Relaxed structures: MgSnAl4O8

In MgSnAl4O8, every Mg atom was replaced by Cu, Zn or Cd. Each began in the structure of MgSnAl4O8, and the atoms and the lattice relaxed within its symmetry.

CdSnAl4O8 (C2/m), held on the lattice of MgSnAl4O8, relaxed in PBEsol (VASP):
{"group": "C2/m", "cell": {"a": 10.081, "b": 5.99, "c": 5.859, "beta": 123.39}, "sites": [["Al", "4e", 0.25, 0.25, 0], ["Al", "4i", 0.1101, 0, 0.3552], ["Cd", "2b", 0, 0.5, 0], ["O", "4i", 0.2309, 0, 0.2072], ["O", "4i", 0.2343, 0, 0.7361], ["O", "8j", 0.0294, 0.2215, 0.7864], ["Sn", "2d", 0, 0.5, 0.5]]}
